Relaxed structures: BaCuSbSe3

Films of BaCuSbSe3 with (010) faces were cut to different thicknesses. Each has the bulk's composition, and bare surfaces. Indices refer to the conventional cell of the ordered crystal (P21/m). The in-plane lattice was held at the bulk's, and all atoms relaxed.

The (010) surface of BaCuSbSe3 (P21/m), 4.1 Å film, relaxed in HSE06:
12
Lattice="9.1911 -0.0149 0 -2.2566 8.5664 0 0 0 15.0566" pbc="T T F"
Se 4.368 1.715 6.386
Se 0.568 4.113 6.443
Se -0.874 7.638 6.353
Sb 6.946 2.662 6.93
Ba 5.241 6.762 6.91
Cu 1.415 7.987 6.922
Cu 5.52 0.565 8.135
Ba 1.694 1.79 8.147
Sb -0.011 5.89 8.126
Se 6.366 4.439 8.613
Se 7.809 0.914 8.704
Se 2.567 6.836 8.671

The (010) surface of BaCuSbSe3 (P21/m), 4.1 Å film, relaxed in PBEsol:
12
Lattice="9.0336 0.0001 0 -2.2038 8.5115 0 0 0 15.0566" pbc="T T F"
Se 4.274 1.631 6.309
Se -0.867 7.631 6.308
Se 0.577 4.074 6.454
Sb 6.881 2.642 6.929
Ba 5.145 6.75 6.897
Cu 1.36 7.914 7.019
Cu 5.47 0.597 8.037
Sb -0.051 5.869 8.128
Ba 1.685 1.762 8.16
Se 6.252 4.437 8.602
Se 7.697 0.881 8.748
Se 2.556 6.881 8.747

The (010) surface of BaCuSbSe3 (P21/m), 4.1 Å film, relaxed in r2SCAN:
12
Lattice="9.1763 -0.0314 0 -2.2682 8.6111 0 0 0 15.0566" pbc="T T F"
Se 4.353 1.591 6.27
Se -0.888 7.711 6.32
Se 0.673 4.193 6.443
Sb 6.896 2.631 6.941
Ba 5.215 6.767 6.915
Cu 1.354 7.993 7.025
Cu 5.554 0.587 8.031
Ba 1.693 1.813 8.142
Sb 0.012 5.948 8.116
Se 6.235 4.387 8.614
Se 7.796 0.869 8.737
Se 2.555 6.988 8.787

The (010) surface of BaCuSbSe3 (P21/m), 6.2 Å film, relaxed in HSE06:
18
Lattice="9.1911 -0.0149 0 -2.2566 8.5664 0 0 0 17.1131" pbc="T T F"
Se 4.843 0.933 6.238
Se 0.443 3.868 6.351
Ba 4.876 7.358 6.453
Sb 7.343 3.042 6.649
Se -0.968 7.767 6.609
Cu 1.397 7.65 7.181
Cu 5.23 0.876 8.557
Se 8.003 1.262 8.557
Ba 2.072 1.968 8.557
Se 6.097 4.652 8.557
Sb -0.466 6.119 8.557
Se 2.803 6.179 8.557
Cu 1.397 7.65 9.932
Sb 7.343 3.042 10.464
Se -0.968 7.767 10.504
Ba 4.876 7.358 10.66
Se 0.443 3.868 10.762
Se 4.843 0.933 10.875

The (010) surface of BaCuSbSe3 (P21/m), 6.2 Å film, relaxed in PBEsol:
18
Lattice="9.0336 0.0001 0 -2.2038 8.5115 0 0 0 17.1131" pbc="T T F"
Se 4.78 0.905 6.268
Se 0.399 3.932 6.491
Ba 4.875 7.284 6.462
Se -0.909 7.826 6.602
Sb 7.149 2.985 6.727
Cu 1.38 7.609 7.258
Cu 5.225 0.768 8.557
Se 7.927 1.158 8.557
Ba 2.117 1.989 8.557
Se 5.787 4.679 8.557
Sb -0.479 6.083 8.557
Se 2.799 6.137 8.557
Cu 1.38 7.609 9.855
Sb 7.149 2.985 10.386
Se -0.909 7.826 10.511
Se 0.399 3.932 10.622
Ba 4.875 7.284 10.652
Se 4.78 0.905 10.845

The (010) surface of BaCuSbSe3 (P21/m), 6.2 Å film, relaxed in r2SCAN:
18
Lattice="9.1763 -0.0314 0 -2.2682 8.6111 0 0 0 17.1131" pbc="T T F"
Se 4.83 0.869 6.25
Se 0.419 3.923 6.362
Ba 4.902 7.359 6.445
Sb 7.309 3.038 6.649
Se -0.942 7.88 6.586
Cu 1.373 7.672 7.256
Cu 5.221 0.8 8.557
Se 7.973 1.237 8.557
Ba 2.105 2.03 8.557
Se 5.953 4.613 8.557
Sb -0.491 6.216 8.557
Se 2.822 6.195 8.557
Cu 1.373 7.672 9.857
Sb 7.309 3.038 10.464
Se -0.942 7.88 10.527
Ba 4.902 7.359 10.668
Se 0.419 3.923 10.751
Se 4.83 0.869 10.863

The (010) surface of BaCuSbSe3 (P21/m), 8.2 Å film, relaxed in HSE06:
24
Lattice="9.1911 -0.0149 0 -2.2566 8.5664 0 0 0 19.1697" pbc="T T F"
Se 0.43 3.998 6.148
Se 4.765 1.129 6.26
Se -0.804 7.635 6.415
Ba 4.983 7.312 6.547
Sb 7.043 2.71 6.629
Cu 1.452 7.725 7.189
Ba 2.019 1.943 8.014
Sb -0.315 5.642 7.976
Se 6.193 4.688 8.081
Se 7.91 1.134 8.493
Cu 5.32 0.664 8.705
Se 2.779 6.56 8.75
Se 4.155 1.992 10.42
Cu 1.614 7.887 10.465
Se -0.976 7.418 10.676
Se 0.741 3.864 11.089
Sb 7.25 2.909 11.194
Ba 4.915 6.609 11.156
Cu 5.483 0.827 11.981
Sb -0.109 5.842 12.54
Ba 1.952 1.24 12.622
Se 7.739 0.917 12.755
Se 2.169 7.423 12.909
Se 6.504 4.553 13.022

The (010) surface of BaCuSbSe3 (P21/m), 8.2 Å film, relaxed in PBEsol:
24
Lattice="9.0336 0.0001 0 -2.2038 8.5115 0 0 0 19.1697" pbc="T T F"
Se 4.732 0.892 6.255
Se 0.274 3.794 6.299
Se -0.818 7.5 6.361
Ba 4.942 7.185 6.663
Sb 6.845 2.691 6.991
Cu 1.395 7.539 7.185
Ba 1.938 1.724 8.055
Sb -0.294 5.622 8.117
Se 6.034 4.735 8.508
Cu 5.213 0.571 8.665
Se 7.768 0.947 8.744
Se 2.685 6.508 8.84
Se 4.145 2.004 10.33
Se -0.938 7.564 10.425
Cu 1.617 7.941 10.504
Se 0.796 3.777 10.662
Sb 7.124 2.89 11.052
Ba 4.892 6.788 11.115
Cu 5.435 0.973 11.985
Sb -0.015 5.82 12.179
Ba 1.888 1.326 12.507
Se 7.648 1.012 12.809
Se 6.556 4.717 12.871
Se 2.098 7.62 12.915

The (010) surface of BaCuSbSe3 (P21/m), 8.2 Å film, relaxed in r2SCAN:
24
Lattice="9.1763 -0.0314 0 -2.2682 8.6111 0 0 0 19.1697" pbc="T T F"
Se 0.377 3.972 6.172
Se 4.684 1.045 6.296
Se -0.85 7.673 6.399
Ba 4.921 7.305 6.524
Sb 6.962 2.681 6.688
Cu 1.353 7.713 7.274
Sb -0.333 5.675 7.973
Ba 1.945 1.913 8.081
Se 6.069 4.673 8.107
Se 7.833 1.055 8.541
Cu 5.25 0.616 8.699
Se 2.732 6.57 8.769
Se 4.176 2.01 10.401
Cu 1.658 7.964 10.47
Se -0.925 7.525 10.629
Se 0.839 3.907 11.063
Ba 4.963 6.667 11.089
Sb 7.241 2.905 11.196
Cu 5.555 0.866 11.896
Sb -0.054 5.899 12.481
Ba 1.987 1.275 12.645
Se 7.758 0.907 12.771
Se 2.224 7.535 12.874
Se 6.531 4.608 12.997
